Relaxed structures: Pb3CdS2Se2

In Pb3CdS2Se2, every Cd atom was replaced by Mg or Zn. Each began in the structure of Pb3CdS2Se2, and the atoms and the lattice relaxed within its symmetry.

Pb3CdS2Se2 (R3m), relaxed in PBEsol (our DFT code):
{"group": "R3m", "cell": {"a": 4.158, "c": 40.69}, "sites": [["Cd", "3a", 0, 0, 0.0033], ["Pb", "3a", 0, 0, 0.2537], ["Pb", "3a", 0, 0, 0.4969], ["Pb", "3a", 0, 0, 0.7466], ["S", "3a", 0, 0, 0.1214], ["S", "3a", 0, 0, 0.3703], ["Se", "3a", 0, 0, 0.6326], ["Se", "3a", 0, 0, 0.8751]]}

Pb3CdS2Se2 (R3m), relaxed in LDA (SIESTA):
{"group": "R3m", "cell": {"a": 4.138, "c": 40.352}, "sites": [["Cd", "3a", 0, 0, 0.9963], ["Pb", "3a", 0, 0, 0.2538], ["Pb", "3a", 0, 0, 0.5032], ["Pb", "3a", 0, 0, 0.7458], ["S", "3a", 0, 0, 0.6305], ["S", "3a", 0, 0, 0.8789], ["Se", "3a", 0, 0, 0.1247], ["Se", "3a", 0, 0, 0.3667]]}

Pb3MgS2Se2 (R3m), relaxed in LDA (SIESTA):
{"group": "R3m", "cell": {"a": 4.107, "c": 40.626}, "sites": [["Mg", "3a", 0, 0, 0.0035], ["Pb", "3a", 0, 0, 0.2545], ["Pb", "3a", 0, 0, 0.497], ["Pb", "3a", 0, 0, 0.746], ["S", "3a", 0, 0, 0.1211], ["S", "3a", 0, 0, 0.3683], ["Se", "3a", 0, 0, 0.6341], ["Se", "3a", 0, 0, 0.8754]]}

Pb3ZnS2Se2 (R3m), unstable to distortion according to a learned potential, relaxed in PBEsol (our DFT code):
{"group": "R3m", "cell": {"a": 4.081, "c": 40.483}, "sites": [["Pb", "3a", 0, 0, 0.2565], ["Pb", "3a", 0, 0, 0.5041], ["Pb", "3a", 0, 0, 0.7451], ["S", "3a", 0, 0, 0.6317], ["S", "3a", 0, 0, 0.8786], ["Se", "3a", 0, 0, 0.1229], ["Se", "3a", 0, 0, 0.3625], ["Zn", "3a", 0, 0, 0.9988]]}

Pb3ZnS2Se2 (R3m), unstable to distortion according to a learned potential, relaxed in r2SCAN (our DFT code):
{"group": "R3m", "cell": {"a": 4.116, "c": 42.557}, "sites": [["Pb", "3a", 0, 0, 0.252], ["Pb", "3a", 0, 0, 0.4936], ["Pb", "3a", 0, 0, 0.7414], ["S", "3a", 0, 0, 0.1248], ["S", "3a", 0, 0, 0.3724], ["Se", "3a", 0, 0, 0.6404], ["Se", "3a", 0, 0, 0.8797], ["Zn", "3a", 0, 0, 0.9957]]}

Pb3ZnS2Se2 (R3m), unstable to distortion according to a learned potential, relaxed in LDA (SIESTA):
{"group": "R3m", "cell": {"a": 4.049, "c": 40.347}, "sites": [["Pb", "3a", 0, 0, 0.256], ["Pb", "3a", 0, 0, 0.5033], ["Pb", "3a", 0, 0, 0.744], ["S", "3a", 0, 0, 0.6337], ["S", "3a", 0, 0, 0.8797], ["Se", "3a", 0, 0, 0.1235], ["Se", "3a", 0, 0, 0.3629], ["Zn", "3a", 0, 0, 0.9968]]}

Pb3ZnS2Se2 (R3m), held on the lattice of Pb3CdS2Se2, relaxed in PBEsol (our DFT code):
{"group": "R3m", "cell": {"a": 4.158, "c": 40.691}, "sites": [["Pb", "3a", 0, 0, 0.2575], ["Pb", "3a", 0, 0, 0.5052], ["Pb", "3a", 0, 0, 0.7464], ["S", "3a", 0, 0, 0.6298], ["S", "3a", 0, 0, 0.8771], ["Se", "3a", 0, 0, 0.1218], ["Se", "3a", 0, 0, 0.3611], ["Zn", "3a", 0, 0, 0.0012]]}

Pb3ZnS2Se2 (R3m), held on the lattice of Pb3CdS2Se2, relaxed in r2SCAN (our DFT code):
{"group": "R3m", "cell": {"a": 4.203, "c": 41.265}, "sites": [["Pb", "3a", 0, 0, 0.2524], ["Pb", "3a", 0, 0, 0.4939], ["Pb", "3a", 0, 0, 0.7416], ["S", "3a", 0, 0, 0.1244], ["S", "3a", 0, 0, 0.3721], ["Se", "3a", 0, 0, 0.6399], ["Se", "3a", 0, 0, 0.8794], ["Zn", "3a", 0, 0, 0.9963]]}

Pb3ZnS2Se2 (R3m), held on the lattice of Pb3CdS2Se2, relaxed in LDA (SIESTA):
{"group": "R3m", "cell": {"a": 4.138, "c": 40.354}, "sites": [["Pb", "3a", 0, 0, 0.2562], ["Pb", "3a", 0, 0, 0.5036], ["Pb", "3a", 0, 0, 0.7443], ["S", "3a", 0, 0, 0.6331], ["S", "3a", 0, 0, 0.8794], ["Se", "3a", 0, 0, 0.1233], ["Se", "3a", 0, 0, 0.3627], ["Zn", "3a", 0, 0, 0.9974]]}
